Relaxed structures: Ba3Fe3Si2TaO14

One point defect at a time was put into Ba3Fe3Si2TaO14: Ta-on-Si antisite; Ta-on-Fe antisite; Ba vacancy. The perfect cell has 46 atoms. Its lattice was held, and the atoms relaxed.

Ba3Fe3Si2TaO14 (P321), spin-polarized, not the ground state, relaxed in r2SCAN:
{"group": "P321", "cell": {"a": 8.581, "c": 5.238}, "sites": [["Ba", "3e", 0, 0.568, 0], ["Fe", "3f", 0, 0.2529, 0.5], ["O", "2d", "1/3", "2/3", 0.7825], ["O", "6g", 0.1029, 0.8867, 0.7769], ["O", "6g", 0.177, 0.4753, 0.3532], ["Si", "2d", "1/3", "2/3", 0.4777], ["Ta", "1a", 0, 0, 0]]}

Ba3Fe3Si2TaO14 (P321), spin-polarized, not the ground state, relaxed in PBEsol:
{"group": "P321", "cell": {"a": 8.545, "c": 5.205}, "sites": [["Ba", "3e", 0, 0.4309, 0], ["Fe", "3f", 0, 0.7472, 0.5], ["O", "2d", "1/3", "2/3", 0.2158], ["O", "6g", 0.1024, 0.2175, 0.2235], ["O", "6g", 0.1755, 0.701, 0.652], ["Si", "2d", "1/3", "2/3", 0.524], ["Ta", "1a", 0, 0, 0]]}

Ba3Fe3Si2TaO14 (P321), spin-polarized, not the ground state, relaxed in r2SCAN+rVV10:
{"group": "P321", "cell": {"a": 8.531, "c": 5.227}, "sites": [["Ba", "3e", 0, 0.5658, 0], ["Fe", "3f", 0, 0.2511, 0.5], ["O", "2d", "1/3", "2/3", 0.7823], ["O", "6g", 0.101, 0.884, 0.7766], ["O", "6g", 0.1776, 0.4738, 0.3515], ["Si", "2d", "1/3", "2/3", 0.4769], ["Ta", "1a", 0, 0, 0]]}

A neutral Ta-on-Si antisite in Ba3Fe3Si2TaO14 (P321), 46-atom cell, spin-polarized, not the ground state, relaxed in r2SCAN:
{"group": "P3", "cell": {"a": 8.581, "c": 10.476}, "sites": [["Ba", "3d", 0.4378, 0.0072, 0.5048], ["Ba", "3d", 0.4389, 0.012, 0.9964], ["Fe", "3d", 0.237, 0.211, 0.2445], ["Fe", "3d", 0.2542, 0.2516, 0.7496], ["O", "1b", "1/3", "2/3", 0.0857], ["O", "1b", "1/3", "2/3", 0.6008], ["O", "1c", "2/3", "1/3", 0.3864], ["O", "1c", "2/3", "1/3", 0.8878], ["O", "3d", 0.0702, 0.2076, 0.1225], ["O", "3d", 0.0939, 0.2146, 0.621], ["O", "3d", 0.1488, 0.6966, 0.3235], ["O", "3d", 0.1661, 0.6841, 0.815], ["O", "3d", 0.2154, 0.0895, 0.3978], ["O", "3d", 0.2186, 0.1163, 0.8968], ["O", "3d", 0.4714, 0.2841, 0.6741], ["O", "3d", 0.4716, 0.2855, 0.1704], ["Si", "1b", "1/3", "2/3", 0.7539], ["Si", "1c", "2/3", "1/3", 0.2334], ["Si", "1c", "2/3", "1/3", 0.7356], ["Ta", "1a", 0, 0, 0.0028], ["Ta", "1a", 0, 0, 0.5048], ["Ta", "1b", "1/3", "2/3", 0.2599]]}

A neutral Ta-on-Si antisite in Ba3Fe3Si2TaO14 (P321), 46-atom cell, spin-polarized, not the ground state, relaxed in PBEsol:
{"group": "P3", "cell": {"a": 8.545, "c": 10.409}, "sites": [["Ba", "3d", 0.4365, 0.0077, 0.5073], ["Ba", "3d", 0.4375, 0.0113, 0.9966], ["Fe", "3d", 0.2397, 0.2156, 0.2458], ["Fe", "3d", 0.2529, 0.2502, 0.7501], ["O", "1b", "1/3", "2/3", 0.087], ["O", "1b", "1/3", "2/3", 0.6003], ["O", "1c", "2/3", "1/3", 0.3882], ["O", "1c", "2/3", "1/3", 0.8896], ["O", "3d", 0.0788, 0.2124, 0.1202], ["O", "3d", 0.0956, 0.2164, 0.6186], ["O", "3d", 0.1453, 0.6926, 0.3268], ["O", "3d", 0.1642, 0.683, 0.8175], ["O", "3d", 0.216, 0.0869, 0.395], ["O", "3d", 0.2192, 0.1111, 0.8951], ["O", "3d", 0.4701, 0.2833, 0.6723], ["O", "3d", 0.4707, 0.2859, 0.1686], ["Si", "1b", "1/3", "2/3", 0.7551], ["Si", "1c", "2/3", "1/3", 0.2336], ["Si", "1c", "2/3", "1/3", 0.7357], ["Ta", "1a", 0, 0, 0.0029], ["Ta", "1a", 0, 0, 0.5043], ["Ta", "1b", "1/3", "2/3", 0.2623]]}

A neutral Ta-on-Fe antisite in Ba3Fe3Si2TaO14 (P321), 46-atom cell, spin-polarized, not the ground state, relaxed in r2SCAN:
46
Lattice="8.5814 0 0 -4.2907 7.4317 0 0 0 10.476" pbc="T T T"
Ba -0.567 7.419 0.043
O 2.795 6.437 1.023
O -0.025 4.872 1.108
O -2.879 6.688 1.169
O -0.478 1.221 1.609
O 2.859 2.165 1.841
O 4.878 3.872 1.868
O 5.311 1.254 2.024
Si 4.309 2.496 2.542
Ta 6.734 0.004 2.624
Fe 1.105 1.852 2.592
Si 0.018 4.943 2.704
Fe -3.184 5.587 2.654
O 1.021 6.184 3.222
O 0.588 3.567 3.377
O -1.431 5.274 3.407
O 3.815 6.219 3.638
O 1.412 0.754 4.081
O 4.268 2.568 4.138
O 7.084 1 4.226
Ba 3.725 0.02 5.203
Ta 0.037 0.075 5.276
Ba -1.848 3.335 5.337
Ba 2.427 4.181 5.315
O -2.895 6.401 6.083
O 0.006 1.611 6.395
O 0.056 5.027 6.385
O 2.99 6.568 6.425
O 5.314 1.307 7.068
O 2.794 2.045 7.14
O 4.684 3.857 7.081
Si 4.281 2.408 7.734
Fe 5.326 5.568 7.758
Fe 6.451 0.003 7.862
Fe 1.036 1.872 7.964
Si -0.009 5.032 7.988
O 0.394 3.582 8.64
O -1.497 5.394 8.582
O 1.025 6.131 8.656
O 7.279 0.871 9.299
O 4.344 2.413 9.337
O 4.299 5.827 9.329
O 1.395 1.037 9.639
Ba -1.865 3.258 10.406
Ba 2.442 4.104 10.387
Ta 4.327 7.363 10.447

A neutral Ta-on-Fe antisite in Ba3Fe3Si2TaO14 (P321), 46-atom cell, spin-polarized, not the ground state, relaxed in PBEsol:
46
Lattice="8.5453 0 0 -4.2726 7.4004 0 0 0 10.4092" pbc="T T T"
Ba -0.568 7.386 0.025
O 2.79 6.388 1.02
O -0.032 4.857 1.093
O -2.853 6.652 1.155
O -0.465 1.216 1.594
O 2.83 2.159 1.799
O 4.86 3.868 1.839
O 5.287 1.242 1.985
Si 4.284 2.486 2.518
Ta 6.708 0.004 2.607
Fe 1.102 1.84 2.582
Fe -3.17 5.568 2.632
Si 0.011 4.922 2.696
O 1.015 6.166 3.228
O 0.587 3.54 3.375
O -1.442 5.249 3.414
O 3.808 6.192 3.619
O 1.42 0.757 4.058
O 4.241 2.551 4.121
O 7.063 1.019 4.194
Ba 3.705 0.022 5.188
Ta 0.03 0.072 5.25
Ba -1.84 3.311 5.304
Ba 2.417 4.172 5.274
O -2.862 6.425 6.104
O 0.047 4.988 6.336
O 2.957 6.52 6.347
O -0.016 1.621 6.366
O 5.291 1.298 7.001
O 4.69 3.86 7.012
O 2.77 2.077 7.063
Si 4.27 2.406 7.676
Fe 5.308 5.537 7.725
Fe 6.454 0.004 7.811
Fe 1.035 1.871 7.897
Si -0.003 5.001 7.946
O 0.417 3.548 8.611
O -1.503 5.332 8.56
O 1.019 6.11 8.622
O 7.229 0.888 9.276
O 4.32 2.419 9.287
O 4.257 5.787 9.257
O 1.411 0.982 9.518
Ba -1.856 3.236 10.349
Ba 2.432 4.096 10.319
Ta 4.302 7.335 10.372

A neutral Ba vacancy in Ba3Fe3Si2TaO14 (P321), 46-atom cell, spin-polarized, not the ground state, relaxed in r2SCAN:
{"group": "C2", "cell": {"a": 14.863, "b": 8.581, "c": 10.476, "beta": 90.0}, "sites": [["Ba", "2b", 0, 0.5681, 0.5], ["Ba", "4c", 0.2193, 0.2231, 0.4925], ["Ba", "4c", 0.2199, 0.2252, 0.0093], ["Fe", "4c", 0.0045, 0.2743, 0.2387], ["Fe", "4c", 0.1035, 0.8699, 0.7301], ["Fe", "4c", 0.1292, 0.8712, 0.2482], ["O", "4c", 0.0214, 0.8501, 0.3505], ["O", "4c", 0.0485, 0.166, 0.3857], ["O", "4c", 0.0493, 0.156, 0.8872], ["O", "4c", 0.0593, 0.8368, 0.881], ["O", "4c", 0.0917, 0.3808, 0.6811], ["O", "4c", 0.1086, 0.3802, 0.1876], ["O", "4c", 0.1097, 0.9882, 0.1044], ["O", "4c", 0.1192, 0.9708, 0.5746], ["O", "4c", 0.1428, 0.6679, 0.6744], ["O", "4c", 0.1657, 0.5074, 0.4047], ["O", "4c", 0.171, 0.6765, 0.1939], ["O", "4c", 0.1836, 0.493, 0.8883], ["O", "4c", 0.2183, 0.9371, 0.7918], ["O", "4c", 0.233, 0.9515, 0.3336], ["Si", "4c", 0.1703, 0.4985, 0.7389], ["Si", "4c", 0.1808, 0.501, 0.253], ["Ta", "2a", 0, 0.9958, 0], ["Ta", "2b", 0, 0.016, 0.5]]}

A neutral Ba vacancy in Ba3Fe3Si2TaO14 (P321), 46-atom cell, spin-polarized, not the ground state, relaxed in r2SCAN+rVV10:
{"group": "C2", "cell": {"a": 14.776, "b": 8.531, "c": 10.454, "beta": 90.0}, "sites": [["Ba", "2b", 0, 0.5677, 0.5], ["Ba", "4c", 0.2197, 0.2243, 0.4927], ["Ba", "4c", 0.2204, 0.2254, 0.0094], ["Fe", "4c", 0.0043, 0.2732, 0.2384], ["Fe", "4c", 0.1034, 0.8704, 0.7307], ["Fe", "4c", 0.129, 0.8723, 0.2483], ["O", "4c", 0.0215, 0.8497, 0.3512], ["O", "4c", 0.0497, 0.1666, 0.3859], ["O", "4c", 0.0506, 0.1539, 0.8866], ["O", "4c", 0.0584, 0.8332, 0.8814], ["O", "4c", 0.092, 0.379, 0.6793], ["O", "4c", 0.1083, 0.3799, 0.1858], ["O", "4c", 0.1106, 0.9902, 0.1043], ["O", "4c", 0.1199, 0.972, 0.5756], ["O", "4c", 0.1421, 0.6682, 0.6735], ["O", "4c", 0.1656, 0.5079, 0.4038], ["O", "4c", 0.1704, 0.6774, 0.1924], ["O", "4c", 0.1825, 0.4927, 0.8881], ["O", "4c", 0.2179, 0.9375, 0.7936], ["O", "4c", 0.2326, 0.9528, 0.3342], ["Si", "4c", 0.17, 0.4984, 0.7384], ["Si", "4c", 0.1805, 0.5013, 0.2519], ["Ta", "2a", 0, 0.9941, 0], ["Ta", "2b", 0, 0.0163, 0.5]]}
